Relaxed structures from a DFT study of interstitial H in Ga2O3 (C2/m)

They can include metastable forms and reference structures, such as a clean host or a free molecule. Learned potentials proposed many of the starting structures, and made any amorphous part.

A periodic cell (Ga32HO48, charge +1), relaxed in r2SCAN:
81
Lattice="7.5168 1.5199 -5.6385 -6.1282 7.5993 -0.0024 4.7396 7.5993 5.6432" pbc="T T T"
O 3.429 6.064 -5.296
Ga 5.331 3.038 -4.596
Ga 5.314 6.061 -4.612
O 7.241 3.036 -4.293
O 1.101 7.598 -4.251
Ga 8.229 4.558 -3.973
Ga 2.103 6.081 -3.98
Ga 2.106 9.117 -3.973
O 4.944 7.596 -3.454
O 4.954 1.513 -3.449
O 4.946 4.551 -3.442
O 2.582 3.033 -2.199
O 2.583 6.081 -2.204
O 8.664 7.601 -2.203
O 2.576 9.114 -2.197
O 2.58 12.151 -2.203
Ga 5.424 4.538 -1.668
Ga -0.699 6.07 -1.675
Ga 5.358 7.527 -1.698
Ga -0.705 9.108 -1.678
Ga 5.35 10.694 -1.701
O 0.308 4.559 -1.379
O 6.419 6.068 -1.382
O 0.299 10.625 -1.393
O 6.415 12.148 -1.38
O 0.285 7.591 -1.345
O 6.34 9.112 -1.196
Ga 8.43 9.111 -1.054
Ga 2.215 1.52 -1.029
Ga 2.211 4.565 -1.04
Ga 8.336 6.072 -1.045
Ga 2.193 7.592 -1.047
Ga 2.194 10.634 -1.043
O 4.097 4.563 -0.353
O -2.03 6.072 -0.36
O -2.027 9.112 -0.356
O 10.266 9.116 -0.354
O 4.099 13.679 -0.356
O 4.087 7.603 -0.345
O 4.087 10.631 -0.346
H 6.143 9.113 -0.112
O -4.091 7.593 0.341
O 8.175 7.607 0.34
O 8.173 10.619 0.34
O 2.036 12.155 0.347
O 2.041 3.04 0.35
O 2.034 6.084 0.358
O 2.017 9.11 0.357
Ga 3.927 6.077 1.05
Ga -2.206 7.589 1.012
Ga -2.203 10.644 1.029
Ga 3.929 12.161 1.043
Ga 3.942 15.191 1.041
Ga 3.87 9.118 1.063
O 5.902 9.121 1.197
O -0.3 4.549 1.371
O 5.843 6.083 1.373
O -0.302 10.639 1.366
O 5.842 12.157 1.377
O -0.327 7.589 1.453
Ga 0.694 6.07 1.651
Ga 6.88 7.566 1.681
Ga 0.678 9.115 1.654
Ga 6.881 10.675 1.685
Ga 0.705 12.153 1.659
O 3.565 4.559 2.203
O 3.598 7.604 2.209
O -2.574 9.106 2.182
O 3.59 10.634 2.202
O 3.557 13.678 2.199
O 1.146 9.101 3.432
O 1.179 12.145 3.431
O 1.185 15.203 3.439
Ga 4.083 7.597 3.983
Ga 4.048 10.641 3.984
Ga -2.084 12.164 3.971
O 5.073 9.127 4.195
O -1.074 13.669 4.27
Ga 0.815 10.629 4.588
Ga 0.826 13.665 4.592
O 2.708 10.621 5.278

A periodic cell (Ga32HO48, charge -1), relaxed in r2SCAN:
81
Lattice="7.5168 1.5199 -5.6385 -6.1282 7.5993 -0.0024 4.7396 7.5993 5.6432" pbc="T T T"
O 3.424 6.086 -5.285
Ga 5.211 3.039 -4.586
Ga 5.339 6.054 -4.593
O 7.031 3.032 -4.325
O 1.132 7.705 -4.244
Ga 2.098 6.159 -3.971
Ga 8.287 4.386 -3.947
Ga 2.162 9.283 -3.943
H 3.08 10.637 -3.689
O 4.866 1.501 -3.433
O 4.87 4.575 -3.425
O 4.974 7.584 -3.438
O 2.579 3.039 -2.231
O 2.557 6.092 -2.191
O 8.687 7.585 -2.208
O 2.534 9.068 -2.111
O 2.526 12.213 -2.117
Ga 5.437 4.564 -1.68
Ga -0.692 6.072 -1.665
Ga 5.39 7.596 -1.653
Ga -0.697 9.118 -1.694
Ga 5.449 10.633 -1.639
O 0.308 4.559 -1.377
O 6.402 6.092 -1.355
O 0.28 7.597 -1.368
O 0.299 10.638 -1.407
O 6.412 9.095 -1.339
O 6.412 12.175 -1.348
Ga 2.23 1.519 -1.053
Ga 2.226 4.559 -1.058
Ga 8.323 9.102 -1.067
Ga 8.315 6.1 -1.007
Ga 2.18 7.588 -0.998
Ga 2.211 10.64 -1.028
O 4.121 4.576 -0.357
O -2.009 6.043 -0.355
O -2.017 9.114 -0.372
O 10.181 9.104 -0.377
O 4.087 7.599 -0.318
O 4.106 10.65 -0.337
O 4.105 13.705 -0.33
O 2.072 3.092 0.282
O -4.055 7.541 0.286
O 8.124 10.64 0.34
O 2.041 6.069 0.364
O 8.16 7.596 0.357
O 2.024 9.128 0.407
O 2.05 12.164 0.395
Ga -2.184 7.573 1.02
Ga -2.194 10.642 1.019
Ga 3.959 15.224 1.047
Ga 3.926 6.084 1.055
Ga 3.903 9.124 1.076
Ga 3.932 12.177 1.063
O -0.27 7.525 1.342
O -0.279 10.66 1.328
O -0.264 4.442 1.39
O 5.832 6.095 1.388
O 5.819 9.136 1.385
O 5.839 12.215 1.39
Ga 0.696 5.986 1.661
Ga 6.832 7.621 1.663
Ga 0.637 9.094 1.661
Ga 6.8 10.671 1.662
Ga 0.699 12.171 1.665
O 3.57 4.553 2.199
O 3.571 7.6 2.23
O -2.313 9.106 2.193
O 3.592 10.654 2.229
O 3.582 13.703 2.208
O 1.119 9.12 3.432
O 1.166 12.166 3.434
O 1.182 15.192 3.423
Ga 4.042 7.601 4.008
Ga 4.045 10.638 4.013
Ga -2.115 12.161 3.974
O 5.051 9.118 4.274
O -1.102 13.67 4.261
Ga 0.802 10.655 4.588
Ga 0.815 13.675 4.599
O 2.666 10.651 5.265

A periodic cell (Ga32HO48, charge +1), relaxed in r2SCAN:
81
Lattice="7.5168 1.5199 -5.6385 -6.1282 7.5993 -0.0024 4.7396 7.5993 5.6432" pbc="T T T"
O 3.437 6.119 -5.249
Ga 5.298 3.049 -4.588
Ga 5.314 6.038 -4.642
O 7.203 3.084 -4.262
O 1.072 7.603 -4.271
Ga 8.218 4.596 -3.971
Ga 2.061 6.077 -3.975
Ga 2.025 9.149 -4.023
O 4.945 1.531 -3.436
O 4.949 4.585 -3.429
O 4.869 7.714 -3.265
H 3.972 8.037 -3.02
O 2.655 9.046 -2.277
O 2.569 3.055 -2.202
O 2.566 6.094 -2.206
O 8.718 7.601 -2.191
O 2.599 12.15 -2.21
Ga 5.44 4.547 -1.659
Ga -0.696 9.127 -1.675
Ga 5.451 10.658 -1.659
Ga -0.711 6.082 -1.642
Ga 5.559 7.6 -1.461
O 6.476 6.049 -1.378
O 0.288 7.605 -1.363
O 6.479 9.154 -1.356
O 0.336 10.629 -1.411
O 6.444 12.176 -1.362
O 0.291 4.569 -1.343
Ga 2.242 10.625 -1.065
Ga 2.204 1.546 -1.042
Ga 2.214 4.571 -1.045
Ga 8.382 6.068 -1.037
Ga 2.191 7.588 -1.029
Ga 8.382 9.134 -1.043
O -2.025 9.156 -0.359
O 4.107 10.623 -0.362
O 4.108 4.574 -0.35
O -2.021 6.098 -0.271
O 4.107 7.597 -0.327
O 10.235 9.134 -0.342
O 4.112 13.678 -0.339
O 2.046 9.115 0.322
O 2.04 3.064 0.364
O 2.046 6.087 0.358
O -4.077 7.614 0.383
O 8.173 7.6 0.363
O 8.177 10.663 0.355
O 2.058 12.151 0.353
Ga -2.158 7.693 0.993
Ga 3.94 6.089 1.067
Ga 3.938 9.125 1.059
Ga -2.186 10.679 1.056
Ga 3.923 12.16 1.059
Ga 3.91 15.197 1.057
O -0.334 4.604 1.435
O 5.856 6.097 1.38
O -0.288 7.609 1.402
O 5.85 9.113 1.385
O -0.272 10.66 1.369
O 5.826 12.153 1.382
Ga 0.729 6.097 1.678
Ga 6.866 7.605 1.701
Ga 0.722 9.14 1.654
Ga 6.84 10.64 1.663
Ga 0.729 12.177 1.672
O 3.575 4.58 2.22
O 3.554 7.61 2.21
O -2.53 9.146 2.204
O 3.563 10.637 2.207
O 3.556 13.679 2.228
O 1.204 9.132 3.426
O 1.195 12.187 3.457
O 1.211 15.209 3.472
Ga 4.04 7.61 3.978
Ga 4.054 10.643 3.976
Ga -2.072 12.174 3.991
O 5.043 9.124 4.278
O -1.083 13.698 4.275
Ga 0.828 10.647 4.577
Ga 0.811 13.697 4.621
O 2.707 10.653 5.28

A periodic cell (Ga32HO48, charge +1), relaxed in r2SCAN:
81
Lattice="7.5168 1.5199 -5.6385 -6.1282 7.5993 -0.0024 4.7396 7.5993 5.6432" pbc="T T T"
O 3.426 6.107 -5.275
Ga 5.275 3.061 -4.583
Ga 5.299 6.097 -4.573
O 7.179 3.076 -4.254
O 1.055 7.568 -4.26
Ga 1.967 9.122 -4.176
Ga 8.213 4.577 -3.962
Ga 2.093 6.066 -3.971
O 4.943 1.525 -3.432
O 4.925 4.579 -3.42
O 4.937 7.645 -3.39
H 3.575 9.131 -2.521
O 2.599 9.118 -2.329
O 2.575 3.032 -2.198
O 2.551 6.074 -2.193
O 8.713 7.6 -2.187
O 2.566 12.15 -2.192
Ga 5.424 4.544 -1.656
Ga -0.721 9.113 -1.661
Ga -0.689 6.074 -1.649
Ga 5.494 7.581 -1.629
Ga 5.493 10.659 -1.625
O 0.299 4.549 -1.36
O 6.445 6.05 -1.354
O 0.317 7.61 -1.396
O 6.458 9.12 -1.353
O 0.315 10.618 -1.401
O 6.451 12.187 -1.363
Ga 2.207 1.52 -1.047
Ga 2.208 4.539 -1.036
Ga 8.351 6.083 -1.035
Ga 2.186 7.528 -0.985
Ga 8.359 9.13 -1.038
Ga 2.184 10.701 -0.982
O 4.087 7.615 -0.386
O 4.089 10.617 -0.379
O 4.096 4.552 -0.343
O -2.024 6.092 -0.333
O -2.031 9.118 -0.332
O 10.23 9.122 -0.338
O 4.091 13.664 -0.337
O -4.092 7.603 0.342
O 2.034 9.118 0.295
O 2.033 3.026 0.374
O 2.036 6.056 0.373
O 8.161 7.597 0.36
O 8.158 10.649 0.355
O 2.036 12.161 0.379
Ga -2.174 7.603 1.035
Ga 3.938 9.118 1.034
Ga 3.924 6.061 1.057
Ga -2.214 10.626 1.069
Ga 3.923 12.162 1.076
Ga 3.887 15.187 1.064
O -0.312 4.575 1.407
O 5.824 6.087 1.382
O -0.272 7.605 1.368
O 5.835 9.116 1.38
O -0.295 10.632 1.372
O 5.83 12.15 1.377
Ga 0.707 6.081 1.687
Ga 6.835 7.6 1.675
Ga 0.725 9.124 1.658
Ga 6.831 10.634 1.674
Ga 0.686 12.164 1.677
O 3.569 4.547 2.224
O 3.544 7.6 2.181
O -2.579 9.079 2.249
O 3.564 10.624 2.202
O 3.551 13.673 2.229
O 1.195 9.13 3.433
O 1.188 12.17 3.439
O 1.195 15.204 3.44
Ga 4.015 7.607 3.954
Ga 4.032 10.634 3.984
Ga -2.089 12.175 3.998
O 5.031 9.111 4.282
O -1.095 13.701 4.277
Ga 0.838 10.655 4.598
Ga 0.827 13.683 4.586
O 2.701 10.653 5.298

A periodic cell (Ga64HO96, charge +1), relaxed in r2SCAN:
161
Lattice="0 -12.1589 0 10.8679 0 5.6456 -2.7772 -6.0795 11.2817" pbc="T T T"
O -0.286 -10.635 1.381
O -0.299 -7.598 1.377
O -0.298 -4.553 1.377
O -0.286 -1.517 1.381
Ga 0.713 -12.154 1.663
Ga 0.71 -9.111 1.662
Ga 0.7 -6.075 1.661
Ga 0.711 -3.039 1.663
O 3.565 -10.65 2.184
O 3.565 -7.602 2.206
O 3.565 -4.556 2.206
O 3.566 -1.507 2.186
O 1.181 -12.157 3.443
O 1.191 -9.124 3.438
O 1.183 -6.078 3.434
O 1.191 -3.031 3.438
Ga 3.958 -10.579 3.944
Ga 3.96 -1.587 3.946
Ga 4.038 -7.59 3.98
Ga 4.037 -4.573 3.98
O 5.022 -9.125 4.268
O 5.04 -6.081 4.269
O 5.024 -3.038 4.267
O 4.942 -12.161 4.447
Ga 0.794 -13.679 4.596
Ga 7.039 -12.16 4.595
Ga 0.793 -10.635 4.596
Ga 6.94 -9.116 4.6
Ga 0.818 -7.598 4.592
Ga 6.948 -6.08 4.598
Ga 0.818 -4.559 4.593
Ga 6.943 -3.044 4.601
O 2.692 -13.67 5.295
O 8.87 -12.16 5.292
O 2.692 -10.647 5.295
O 8.827 -9.126 5.289
O 2.707 -7.602 5.291
O 8.827 -6.08 5.294
O 2.707 -4.555 5.291
O 8.829 -3.033 5.289
H 4.749 -12.16 5.533
O 0.623 -12.157 6.001
O 6.781 -10.655 5.992
O 0.647 -9.122 5.998
O 6.77 -7.604 5.996
O 0.65 -6.077 5.992
O 6.771 -4.554 5.996
O 0.648 -3.034 5.999
O 6.781 -1.505 5.992
Ga 2.473 -12.159 6.704
Ga 8.681 -10.635 6.698
Ga 2.533 -9.112 6.69
Ga 8.659 -7.598 6.695
Ga 2.531 -6.078 6.688
Ga 8.66 -4.56 6.695
Ga 2.533 -3.044 6.691
Ga 8.682 -1.525 6.698
O 4.508 -12.159 6.848
O -1.697 -13.681 7.018
O -1.697 -10.629 7.018
O 4.451 -9.124 7.018
O -1.688 -7.593 7.017
O 4.44 -6.078 7.018
O -1.688 -4.557 7.018
O 4.45 -3.034 7.016
Ga -0.694 -15.196 7.304
Ga 5.484 -13.713 7.332
Ga -0.719 -12.154 7.311
Ga 5.484 -10.605 7.332
Ga -0.693 -9.112 7.304
Ga 5.44 -7.592 7.307
Ga -0.686 -6.074 7.3
Ga 5.439 -4.564 7.307
O 2.209 -13.671 7.848
O 8.298 -12.16 7.844
O 2.208 -10.646 7.847
O 8.289 -9.123 7.849
O 2.179 -7.6 7.846
O 2.178 -4.556 7.846
O 8.295 -6.079 7.852
O 8.289 -3.036 7.85
O -0.2 -15.192 9.073
O 5.913 -13.669 9.092
O -0.205 -12.158 9.072
O 5.914 -10.65 9.092
O -0.199 -9.124 9.073
O 5.914 -7.602 9.08
O -0.205 -6.079 9.073
O 5.913 -4.557 9.08
Ga 2.654 -13.682 9.631
Ga 8.762 -12.162 9.624
Ga 2.654 -10.641 9.631
Ga 8.767 -9.118 9.625
Ga 2.657 -7.602 9.616
Ga 8.779 -6.082 9.625
Ga 2.657 -4.562 9.616
Ga 8.768 -3.046 9.625
O 3.65 -15.2 9.909
O 9.764 -13.68 9.908
O 3.661 -12.161 9.873
O 9.763 -10.641 9.908
O 3.65 -9.122 9.908
O 9.777 -7.605 9.909
O 3.648 -6.081 9.921
O 9.777 -4.559 9.909
Ga -0.563 -16.713 10.226
Ga 5.554 -15.205 10.249
Ga -0.572 -13.675 10.232
Ga -0.571 -10.641 10.232
Ga 5.553 -9.114 10.248
Ga -0.563 -7.604 10.227
Ga 5.561 -6.08 10.239
Ga 5.554 -12.16 10.267
O 1.323 -16.715 10.924
O 7.435 -15.199 10.935
O 1.318 -13.673 10.927
O 7.435 -12.159 10.94
O 1.319 -10.643 10.928
O 7.434 -9.118 10.935
O 1.324 -7.601 10.925
O 7.442 -6.079 10.935
O -0.733 -15.196 11.633
O 5.378 -13.681 11.641
O -0.741 -12.158 11.634
O 5.378 -10.637 11.641
O -0.732 -9.12 11.633
O 5.382 -7.596 11.64
O -0.736 -6.079 11.627
O 5.382 -4.564 11.64
Ga 1.149 -15.188 12.312
Ga 7.264 -13.681 12.341
Ga 1.141 -12.157 12.329
Ga 7.264 -10.634 12.341
Ga 1.15 -9.127 12.313
Ga 7.271 -7.596 12.335
Ga 1.148 -6.079 12.289
Ga 7.271 -4.56 12.335
O 3.053 -12.156 12.649
O 3.051 -15.196 12.66
O 3.051 -9.116 12.66
O 3.037 -6.077 12.7
Ga 4.046 -16.714 12.937
Ga 4.047 -7.597 12.936
Ga 4.046 -13.675 12.951
Ga 4.047 -10.636 12.95
O 6.9 -15.203 13.496
O 6.904 -12.158 13.495
O 6.9 -9.113 13.496
O 6.905 -6.079 13.497
O 4.483 -16.731 14.724
O 4.519 -13.684 14.723
O 4.521 -10.635 14.723
O 4.482 -7.588 14.723
Ga 7.392 -15.199 15.265
Ga 7.387 -12.162 15.267
Ga 7.393 -9.125 15.265
Ga 7.429 -6.082 15.255
O 8.4 -16.712 15.551
O 8.388 -13.68 15.552
O 8.389 -10.644 15.552
O 8.4 -7.611 15.551

A periodic cell (Ga64HO96, charge -1), relaxed in r2SCAN:
161
Lattice="0 -12.1589 0 10.8679 0 5.6456 -2.7772 -6.0795 11.2817" pbc="T T T"
O -0.258 -7.688 1.387
O -0.277 -4.565 1.376
O -0.258 -1.44 1.389
Ga 0.76 -12.001 1.681
Ga 0.76 -9.284 1.681
Ga 0.689 -6.128 1.658
Ga 0.688 -3 1.658
H 1.705 -10.641 1.944
O 3.793 -10.645 2.192
O 3.572 -7.604 2.2
O 3.57 -4.564 2.207
O 3.574 -1.526 2.2
O 1.169 -6.081 3.434
O 1.17 -3.046 3.433
O 1.134 -12.214 3.513
O 1.131 -9.07 3.513
Ga 4.066 -10.647 3.993
Ga 4.025 -7.6 3.978
Ga 4.043 -4.568 3.978
Ga 4.026 -1.536 3.978
O 5.034 -12.187 4.285
O 5.034 -9.106 4.285
O 5.04 -6.086 4.266
O 5.039 -3.049 4.267
Ga 0.798 -13.7 4.615
Ga 6.939 -12.178 4.58
Ga 0.817 -10.642 4.597
Ga 6.938 -9.11 4.58
Ga 0.796 -7.584 4.617
Ga 6.953 -6.085 4.604
Ga 0.818 -4.563 4.576
Ga 6.953 -3.046 4.605
O 2.709 -13.695 5.301
O 8.797 -12.181 5.262
O 2.72 -10.642 5.293
O 8.797 -9.107 5.262
O 2.708 -7.591 5.301
O 8.848 -6.086 5.29
O 2.707 -4.564 5.283
O 8.848 -3.044 5.29
O 0.65 -12.158 6.032
O 6.733 -10.644 5.979
O 0.648 -9.125 6.032
O 6.783 -7.591 5.992
O 0.644 -6.074 5.993
O 6.789 -4.565 5.999
O 0.645 -3.05 5.993
O 6.783 -1.538 5.992
Ga 2.534 -12.166 6.691
Ga 8.564 -10.644 6.691
Ga 2.533 -9.12 6.69
Ga 8.699 -7.625 6.689
Ga 2.542 -6.084 6.682
Ga 8.686 -4.565 6.686
Ga 2.542 -3.044 6.682
Ga 8.7 -1.504 6.689
O 10.377 -10.643 6.949
O -1.689 -13.676 7.017
O 4.443 -12.169 7.026
O -1.691 -10.639 7.019
O 4.444 -9.111 7.027
O -1.69 -7.601 7.018
O 4.454 -6.078 7.017
O -1.697 -4.559 7.002
O 4.454 -3.043 7.017
Ga -0.696 -15.201 7.293
Ga 5.459 -13.682 7.302
Ga -0.692 -12.156 7.315
Ga 5.423 -10.64 7.311
Ga -0.694 -9.12 7.315
Ga 5.458 -7.597 7.302
Ga -0.696 -6.076 7.294
Ga 5.454 -4.56 7.304
O 2.183 -13.689 7.848
O 2.183 -7.597 7.848
O 8.325 -6.089 7.84
O 2.187 -4.564 7.833
O 8.326 -3.041 7.84
O 8.217 -12.187 7.855
O 2.192 -10.643 7.854
O 8.218 -9.102 7.855
O -0.192 -15.2 9.047
O -0.193 -6.083 9.048
O 5.917 -13.689 9.079
O -0.213 -12.155 9.084
O 5.917 -10.643 9.078
O -0.214 -9.128 9.084
O 5.917 -7.596 9.079
O 5.93 -4.563 9.078
Ga 2.666 -13.682 9.617
Ga 8.777 -12.169 9.601
Ga 2.656 -10.646 9.628
Ga 8.777 -9.123 9.602
Ga 2.666 -7.61 9.616
Ga 8.766 -6.082 9.621
Ga 2.659 -4.566 9.604
Ga 8.767 -3.051 9.621
O 3.659 -15.207 9.89
O 9.751 -13.694 9.929
O 3.662 -12.162 9.907
O 9.765 -10.646 9.903
O 3.662 -9.128 9.907
O 9.749 -7.596 9.93
O 3.658 -6.084 9.89
O 9.769 -4.566 9.912
Ga -0.553 -16.721 10.221
Ga 5.559 -15.205 10.239
Ga -0.563 -13.685 10.228
Ga 5.569 -12.164 10.234
Ga 5.569 -9.122 10.234
Ga -0.565 -7.599 10.229
Ga 5.558 -6.082 10.239
Ga -0.577 -10.643 10.254
O 1.333 -16.721 10.907
O 7.436 -15.207 10.935
O 1.342 -13.658 10.92
O 7.448 -12.161 10.928
O 1.32 -10.642 10.929
O 7.448 -9.124 10.929
O 1.341 -7.627 10.92
O 7.435 -6.077 10.936
O -0.703 -15.149 11.561
O 5.396 -13.676 11.632
O -0.741 -12.159 11.638
O 5.391 -10.643 11.636
O -0.742 -9.127 11.638
O 5.396 -7.609 11.632
O -0.703 -6.137 11.562
O 5.378 -4.563 11.637
Ga 1.159 -15.193 12.303
Ga 7.276 -13.682 12.332
Ga 1.144 -12.161 12.326
Ga 7.276 -10.642 12.324
Ga 1.144 -9.126 12.325
Ga 7.275 -7.602 12.332
Ga 1.159 -6.095 12.302
Ga 7.26 -4.562 12.342
O 3.079 -15.176 12.62
O 3.08 -6.109 12.619
O 3.058 -12.152 12.656
O 3.058 -9.134 12.655
Ga 4.021 -16.721 12.936
Ga 4.061 -13.666 12.937
Ga 4.061 -7.619 12.937
Ga 4.062 -10.642 12.95
O 6.911 -15.199 13.496
O 6.909 -12.159 13.484
O 6.909 -9.125 13.484
O 6.91 -6.084 13.496
O 4.498 -16.723 14.708
O 4.527 -13.668 14.709
O 4.537 -10.644 14.725
O 4.525 -7.621 14.709
Ga 7.388 -15.206 15.277
Ga 7.393 -12.167 15.255
Ga 7.392 -9.125 15.255
Ga 7.388 -6.083 15.278
O 8.398 -16.723 15.536
O 8.388 -13.683 15.533
O 8.387 -10.645 15.542
O 8.386 -7.607 15.534

A periodic cell (Ga32HO48, charge +1), relaxed in HSE06:
81
Lattice="7.5168 1.5199 -5.6385 -6.1282 7.5993 -0.0024 4.7396 7.5993 5.6432" pbc="T T T"
O 3.435 6.064 -5.284
Ga 5.342 3.036 -4.594
Ga 5.325 6.063 -4.612
O 7.248 3.036 -4.287
O 1.114 7.596 -4.254
Ga 8.225 4.556 -3.976
Ga 2.101 6.08 -3.977
Ga 2.1 9.117 -3.973
O 4.973 1.513 -3.451
O 4.962 7.599 -3.456
O 4.963 4.55 -3.446
O 2.563 3.032 -2.2
O 2.565 6.081 -2.2
O 8.647 7.602 -2.201
O 2.556 9.118 -2.196
O 2.562 12.154 -2.204
Ga 5.426 4.543 -1.67
Ga -0.695 6.074 -1.674
Ga 5.355 7.528 -1.698
Ga -0.702 9.109 -1.678
Ga 5.352 10.696 -1.697
O 0.298 4.561 -1.381
O 6.409 6.072 -1.382
O 0.28 7.594 -1.353
O 0.285 10.629 -1.389
O 6.408 12.149 -1.378
O 6.328 9.112 -1.196
Ga 8.429 9.113 -1.055
Ga 2.209 1.519 -1.029
Ga 2.202 4.564 -1.041
Ga 8.327 6.069 -1.045
Ga 2.183 7.596 -1.048
Ga 2.18 10.639 -1.046
O 4.092 4.562 -0.363
O -2.034 6.069 -0.37
O 4.081 7.6 -0.354
O -2.031 9.117 -0.364
O 10.261 9.114 -0.365
O 4.077 10.63 -0.355
O 4.094 13.679 -0.363
H 6.14 9.116 -0.116
O 8.183 7.607 0.347
O 8.181 10.619 0.35
O 2.046 3.039 0.357
O 2.041 6.085 0.365
O -4.089 7.594 0.35
O 2.018 9.114 0.367
O 2.04 12.155 0.359
Ga 3.937 6.074 1.048
Ga -2.199 7.59 1.006
Ga -2.196 10.648 1.031
Ga 3.937 12.159 1.045
Ga 3.956 15.189 1.046
Ga 3.871 9.115 1.061
O 5.909 9.116 1.198
O -0.289 4.549 1.372
O 5.853 6.082 1.374
O -0.317 7.587 1.436
O -0.296 10.638 1.369
O 5.853 12.154 1.377
Ga 0.693 6.07 1.65
Ga 6.879 7.564 1.681
Ga 0.671 9.113 1.654
Ga 6.877 10.669 1.683
Ga 0.7 12.15 1.66
O 3.582 4.562 2.205
O 3.613 7.603 2.206
O -2.552 9.105 2.182
O 3.606 10.629 2.2
O 3.576 13.674 2.197
O 1.129 9.102 3.434
O 1.164 12.144 3.433
O 1.167 15.201 3.44
Ga 4.089 7.598 3.98
Ga 4.053 10.641 3.983
Ga -2.08 12.165 3.975
O 5.062 9.127 4.209
O -1.08 13.67 4.268
Ga 0.808 10.632 4.591
Ga 0.82 13.664 4.595
O 2.707 10.622 5.271

A periodic cell (Ga32HO48, charge -1), relaxed in HSE06:
81
Lattice="7.5168 1.5199 -5.6385 -6.1282 7.5993 -0.0024 4.7396 7.5993 5.6432" pbc="T T T"
O 3.423 6.088 -5.276
Ga 5.215 3.04 -4.581
Ga 5.343 6.055 -4.596
O 7.029 3.034 -4.327
O 1.138 7.695 -4.245
Ga 2.091 6.15 -3.971
Ga 8.273 4.391 -3.946
Ga 2.148 9.28 -3.944
H 3.107 10.639 -3.674
O 4.888 1.496 -3.434
O 4.89 4.58 -3.425
O 4.99 7.589 -3.44
O 2.558 3.037 -2.228
O 2.535 6.083 -2.19
O 8.664 7.589 -2.206
O 2.507 9.069 -2.112
O 2.498 12.212 -2.115
Ga 5.438 4.565 -1.679
Ga -0.692 6.073 -1.667
Ga 5.399 7.598 -1.655
Ga -0.692 9.117 -1.693
Ga 5.454 10.637 -1.645
O 0.297 4.559 -1.379
O 6.395 6.091 -1.355
O 0.274 7.596 -1.366
O 0.29 10.639 -1.398
O 6.41 12.175 -1.352
O 6.408 9.101 -1.346
Ga 2.225 1.518 -1.055
Ga 2.216 4.552 -1.052
Ga 8.32 9.104 -1.064
Ga 8.308 6.101 -1.009
Ga 2.177 7.583 -1.002
Ga 2.206 10.64 -1.028
O 4.117 4.576 -0.364
O -2.009 6.046 -0.36
O -2.018 9.115 -0.381
O 10.179 9.1 -0.384
O 4.105 10.646 -0.352
O 4.089 7.597 -0.331
O 4.104 13.701 -0.339
O 2.074 3.088 0.292
O -4.052 7.544 0.297
O 2.044 6.073 0.373
O 8.159 7.594 0.36
O 2.032 9.128 0.413
O 8.13 10.643 0.353
O 2.05 12.163 0.404
Ga -2.176 7.576 1.018
Ga -2.185 10.644 1.014
Ga 3.966 15.22 1.044
Ga 3.934 6.083 1.052
Ga 3.913 9.121 1.071
Ga 3.935 12.174 1.057
O -0.263 7.537 1.348
O -0.271 10.654 1.338
O -0.259 4.452 1.388
O 5.84 6.089 1.385
O 5.829 9.132 1.38
O 5.843 12.207 1.384
Ga 0.692 5.993 1.66
Ga 6.829 7.615 1.66
Ga 0.651 9.097 1.665
Ga 6.798 10.667 1.663
Ga 0.698 12.168 1.67
O 3.588 4.551 2.201
O 3.59 7.599 2.226
O -2.315 9.11 2.188
O 3.611 10.65 2.224
O 3.602 13.698 2.203
O 1.108 9.123 3.438
O 1.144 12.171 3.441
O 1.163 15.194 3.422
Ga 4.042 7.602 4.006
Ga 4.046 10.638 4.01
Ga -2.104 12.165 3.978
O 5.042 9.118 4.276
O -1.108 13.676 4.262
Ga 0.799 10.657 4.594
Ga 0.809 13.683 4.608
O 2.665 10.655 5.256

A periodic cell (Ga32HO48, net moment 1 μB), relaxed in HSE06:
81
Lattice="7.5168 1.5199 -5.6385 -6.1282 7.5993 -0.0024 4.7396 7.5993 5.6432" pbc="T T T"
O 3.432 6.066 -5.291
Ga 5.336 3.035 -4.594
Ga 5.321 6.062 -4.61
O 7.246 3.034 -4.29
O 1.11 7.596 -4.25
Ga 8.227 4.555 -3.975
Ga 2.105 6.08 -3.979
Ga 2.105 9.116 -3.973
O 4.96 7.597 -3.454
O 4.971 1.512 -3.45
O 4.962 4.549 -3.444
O 2.565 3.033 -2.201
O 2.567 6.082 -2.202
O 8.653 7.601 -2.2
O 2.559 9.116 -2.196
O 2.563 12.151 -2.204
Ga 5.422 4.541 -1.668
Ga -0.699 6.073 -1.675
Ga 5.355 7.527 -1.695
Ga -0.705 9.111 -1.678
Ga 5.353 10.696 -1.696
O 0.302 4.561 -1.382
O 6.412 6.069 -1.383
O 0.29 10.628 -1.393
O 6.412 12.151 -1.38
O 0.279 7.594 -1.349
O 6.336 9.113 -1.192
Ga 8.432 9.113 -1.056
Ga 2.213 1.52 -1.031
Ga 2.206 4.564 -1.043
Ga 8.332 6.07 -1.046
Ga 2.187 7.594 -1.047
Ga 2.186 10.637 -1.045
O 4.094 4.561 -0.357
O -2.03 6.071 -0.365
O -2.028 9.113 -0.36
O 10.268 9.116 -0.36
O 4.081 10.632 -0.351
O 4.099 13.679 -0.36
O 4.082 7.601 -0.349
H 6.14 9.114 -0.108
O -4.091 7.595 0.345
O 8.181 7.606 0.343
O 8.178 10.621 0.345
O 2.042 3.038 0.353
O 2.034 6.083 0.361
O 2.011 9.112 0.36
O 2.035 12.156 0.353
Ga 3.93 6.073 1.05
Ga -2.203 7.59 1.011
Ga -2.201 10.645 1.033
Ga 3.931 12.16 1.044
Ga 3.951 15.19 1.042
Ga 3.865 9.117 1.06
O 5.907 9.117 1.193
O -0.292 4.548 1.373
O 5.848 6.08 1.376
O -0.322 7.587 1.449
O -0.299 10.638 1.368
O 5.848 12.157 1.378
Ga 0.695 6.069 1.653
Ga 6.882 7.561 1.679
Ga 0.673 9.114 1.656
Ga 6.879 10.674 1.681
Ga 0.703 12.15 1.659
O 3.579 4.559 2.204
O 3.609 7.603 2.204
O -2.555 9.105 2.184
O 3.602 10.632 2.2
O 3.574 13.678 2.198
O 1.135 9.103 3.434
O 1.167 12.147 3.432
O 1.172 15.203 3.439
Ga 4.084 7.596 3.978
Ga 4.049 10.643 3.982
Ga -2.083 12.165 3.974
O 5.066 9.127 4.196
O -1.077 13.67 4.267
Ga 0.814 10.632 4.589
Ga 0.825 13.665 4.593
O 2.711 10.623 5.276
